Relaxed structures: TaWCo4

In TaWCo4, every Ta atom was replaced by Nb or Mo. Each began in the structure of TaWCo4, and the atoms and the lattice relaxed within its symmetry.

TaWCo4 (P-6m2), relaxed in r2SCAN (VASP):
{"group": "P-6m2", "cell": {"a": 4.673, "c": 7.637}, "sites": [["Co", "2i", "2/3", "1/3", 0.2487], ["Co", "3j", 0.0037, 0.5018, 0], ["Co", "3k", 0.3328, 0.1664, 0.5], ["Ta", "2g", 0, 0, 0.1875], ["W", "2h", "1/3", "2/3", 0.3241]]}

NbWCo4 (P-6m2), relaxed in PBEsol (VASP):
{"group": "P-6m2", "cell": {"a": 4.657, "c": 7.596}, "sites": [["Co", "2i", "2/3", "1/3", 0.2485], ["Co", "3j", 0.0043, 0.5022, 0], ["Co", "3k", 0.3325, 0.1662, 0.5], ["Nb", "2g", 0, 0, 0.1877], ["W", "2h", "1/3", "2/3", 0.3224]]}

MoWCo4 (P-6m2), relaxed in PBEsol (VASP):
{"group": "P-6m2", "cell": {"a": 4.611, "c": 7.532}, "sites": [["Co", "2i", "2/3", "1/3", 0.2501], ["Co", "3j", 0.0039, 0.5019, 0], ["Co", "3k", 0.3298, 0.1649, 0.5], ["Mo", "2g", 0, 0, 0.1816], ["W", "2h", "1/3", "2/3", 0.3169]]}
